Crystal record: AgSnGaF6 (P312)

AgSnGaF6 was modelled from NaSnGaF6 (P312) by replacing Na by Ag.

The geometry is from r2SCAN (our DFT code, 500 eV cutoff) under symmetry constraints. Single-point runs followed with the hybrid HSE06 (our DFT code). Values from PBEsol (our DFT code) follow a separate relaxation.

Computing times, on virtual CPUs of a shared AMD EPYC server
Method | k-points | One run
r2SCAN (our DFT code) | 6×6×5 | 36 s on 1 CPU
PBEsol (our DFT code) | 6×6×5 | 22 s on 1 CPU
LAK (VASP) | 6×6×5 | not given
mBEEF (VASP) | 6×6×5 | not given
DD-RSH-CAM (VASP) | 3×3×3 | not given
HSE06 (our DFT code) | 3×3×3 | 52 s on 1 CPU
RPA@r2SCAN (VASP) | n/a | not given
HSE06+BSE (VASP) | 5×5×5 | not given
One run is the wall time to compute the 9-atom cell from scratch, at fixed geometry with those k-points, plus any analysis of its bands, orbitals and charges, which differs between methods. One run of DD-RSH-CAM (VASP) leaves out the run for its permittivity. Semilocal runs correct the energies, forces and stresses of HSE06 (our DFT code) for a coarse k-mesh, and a single run's time leaves them out. The time of a method with +BSE in its name includes its semilocal bands and screening, but not the run whose gap it borrows. The RPA's time for a cell covers about twenty starts of its program, on the primitive cell and several k-meshes, which count as one run.

The HSE06 k-mesh is coarse, which can put its gap about 0.05 eV off.

Property | Method and value
Band gap (eV) | r2SCAN gives 3.07, HSE06 gives 4.19, PBEsol gives 2.50
Formation energy (eV/atom) | r2SCAN gives −2.299, PBEsol gives −2.090
Volume per atom (Å³) | r2SCAN gives 15.10, PBEsol gives 15.10
Harmonic-mean electron mass (m_e) | r2SCAN gives 0.597, HSE06 gives 0.590, PBEsol gives 0.570
Harmonic-mean hole mass (m_e) | HSE06 gives 1.48
Mean electronic permittivity | r2SCAN gives 2.91, PBEsol gives 3.16

In r2SCAN the gap is indirect; the valence edge is mainly Ag d and F p. The hybrid DD-RSH-CAM in the program VASP disagrees on the band gap, giving 6.18 eV. Excitons were added by the Bethe-Salpeter equation (HSE06+BSE, in VASP), on r2SCAN bands moved rigidly to the gap of HSE06. In tests, such excitons' binding energies lay 10 to 90% above those of published calculations. The ions are held still. In a polar crystal their screening weakens the real binding, at times severalfold if it is well under 1 eV. In HSE06+BSE, the lowest direct exciton's binding energy is 1.78 eV. The binding energy counts from the smallest direct gap, and that exciton is dark or weak.

At 0 K, r2SCAN finds it unstable, with imaginary vibration at the zone centre (down to 56i cm⁻¹). The RPA's numerical error is about 5 meV per atom in a crystal with a clear gap and 15 in one without, or at times three times that, so it doesn't resolve smaller differences. In RPA@r2SCAN (VASP), at the r2SCAN geometry, this crystal's formation energy from the elements is −2.205 eV/atom.

data_AgSnGaF6
_symmetry_space_group_name_H-M 'P312'
_symmetry_Int_Tables_number 149
_cell_length_a 5.696
_cell_length_b 5.696
_cell_length_c 4.836
_cell_angle_alpha 90
_cell_angle_beta 90
_cell_angle_gamma 120
loop_
_atom_site_label
_atom_site_fract_x
_atom_site_fract_y
_atom_site_fract_z
F1 0.0506 0.4006 0.2249
Ag1 0 0 0
Ga1 0.3333 0.6667 0
Sn1 0.6667 0.3333 0.5

Ga has 6 F at 1.91 Å; Ag has 6 F at 2.41 Å; Sn has 6 F at 2.42 Å.